Cs4AlGa3H8 (Cm)

This crystal was built from CsAlH2 (Cmcm) by replacing 75% of the Al by Ga in an ordered pattern. Relaxed with r2SCAN (GPAW) in place of r2SCAN (VASP), this cell has a mean distance from Ga to its 2 nearest neighbours of 1.68 Å in place of 1.65 Å, so its geometry is uncertain.

VASP relaxed the cell in r2SCAN, with PBE PAW potentials (H, Al, Ga_d, Cs_sv), a 520 eV cutoff, Gaussian smearing of 0.02 eV. A copy was also relaxed with the hybrid HSE06 (VASP), PBEsol (VASP) and the machine-learned potential MACE-MPA-0.

Computing times, on virtual CPUs of a shared Intel Xeon server
Method | k-points | One run
r2SCAN (VASP) | 4×3×3 | not given
r2SCAN (GPAW) | 4×3×3 | 4.9 min on 2 CPUs
PBEsol (VASP) | 4×3×3 | not given
rMGGAC (VASP) | 4×3×3 | not given
HSE06 (VASP) | 2×2×2 | not given
RS-DDH (VASP) | 2×2×2 | not given
MACE-MPA-0 | n/a | under 1 s on 1 CPU
One run is the wall time to compute the 16-atom cell from scratch, at fixed geometry with those k-points, plus any analysis of its bands, orbitals and charges, which differs between methods. One run of RS-DDH (VASP) leaves out the run for its permittivity. Semilocal runs correct the energies, forces and stresses of HSE06 (VASP) for a coarse k-mesh, and a single run's time leaves them out.

The HSE06 k-mesh is coarse, which can put its gap about 0.05 eV off.

data_Cs4AlGa3H8
_symmetry_space_group_name_H-M 'Cm'
_symmetry_Int_Tables_number 8
_cell_length_a 12.187
_cell_length_b 9.451
_cell_length_c 7.039
_cell_angle_alpha 90
_cell_angle_beta 115.69
_cell_angle_gamma 90
loop_
_atom_site_label
_atom_site_fract_x
_atom_site_fract_y
_atom_site_fract_z
H1 0.5899 0 0.2686
H2 0.0829 0 0.2482
H3 0.1623 0.2504 0.7415
H4 0.4585 0.2495 0.7415
H5 0.7968 0 0.2636
H6 0.289 0 0.2554
Al1 0.6496 0 0.096
Ga1 0.145 0 0.0813
Ga2 0.1032 0.25 0.9125
Cs1 0.8067 0 0.7149
Cs2 0.297 0 0.7004
Cs3 0.4475 0.2482 0.2903

Cs has 6 H at 2.96 to 3.13 Å.

Band gap (eV): r2SCAN gives 1.20, HSE06 gives 1.55, PBEsol gives 0.98
Volume per atom (Å³): r2SCAN gives 22.83, HSE06 gives 23.22, PBEsol gives 21.88, MACE-MPA-0 gives 23.56
Harmonic-mean hole mass (m_e): r2SCAN gives 0.26, PBEsol gives 0.25

In r2SCAN the gap is direct in this ordered cell; the valence edge is mainly Ga p.

At 0 K, MACE-MPA-0 finds almost no stiffness against one strain. Its r2SCAN energy of mixing from CsAlH2 and CsGaH2 in the Cmcm structure is −3 meV/atom.